Relaxed structures: GeF2

Biaxial strain was applied to GeF2 in the (001) plane. Positive strain is tensile. The atoms and the rest of the lattice relaxed, so that the only stress is the imposed one.

GeF2 (Pnma), unstable to distortion according to a learned potential, relaxed in PBE+D3(BJ) (GPAW):
{"group": "Pnma", "cell": {"a": 8.434, "b": 5.338, "c": 4.375}, "sites": [["F", "4a", 0, 0, 0], ["F", "4c", 0.2186, 0.75, 0.4809], ["Ge", "4c", 0.1142, 0.25, 0.2565]]}

GeF2 (Pnma), -1.5% biaxial strain in the (001) plane, relaxed in PBE+D3(BJ) (GPAW):
{"group": "Pnma", "cell": {"a": 8.307, "b": 5.258, "c": 4.433}, "sites": [["F", "4a", 0, 0, 0], ["F", "4c", 0.2146, 0.75, 0.4823], ["Ge", "4c", 0.116, 0.25, 0.2568]]}

GeF2 (Pnma), -0.75% biaxial strain in the (001) plane, relaxed in PBE+D3(BJ) (GPAW):
{"group": "Pnma", "cell": {"a": 8.371, "b": 5.298, "c": 4.402}, "sites": [["F", "4a", 0, 0, 0], ["F", "4c", 0.2166, 0.75, 0.4816], ["Ge", "4c", 0.1151, 0.25, 0.2567]]}

GeF2 (Pnma), +0.75% biaxial strain in the (001) plane, relaxed in PBE+D3(BJ) (GPAW):
{"group": "Pnma", "cell": {"a": 8.497, "b": 5.378, "c": 4.348}, "sites": [["F", "4a", 0, 0, 0], ["F", "4c", 0.2207, 0.75, 0.4792], ["Ge", "4c", 0.1135, 0.25, 0.2559]]}

GeF2 (Pnma), +1.5% biaxial strain in the (001) plane, relaxed in PBE+D3(BJ) (GPAW):
{"group": "Pnma", "cell": {"a": 8.56, "b": 5.418, "c": 4.322}, "sites": [["F", "4a", 0, 0, 0], ["F", "4c", 0.2229, 0.75, 0.4777], ["Ge", "4c", 0.1127, 0.25, 0.2554]]}

GeF2 (Pnma), +1.5% biaxial strain in the (001) plane, other dimensions held, relaxed in PBE+D3(BJ) (GPAW):
{"group": "Pnma", "cell": {"a": 8.56, "b": 5.418, "c": 4.374}, "sites": [["F", "4a", 0, 0, 0], ["F", "4c", 0.2229, 0.75, 0.4786], ["Ge", "4c", 0.1126, 0.25, 0.2524]]}
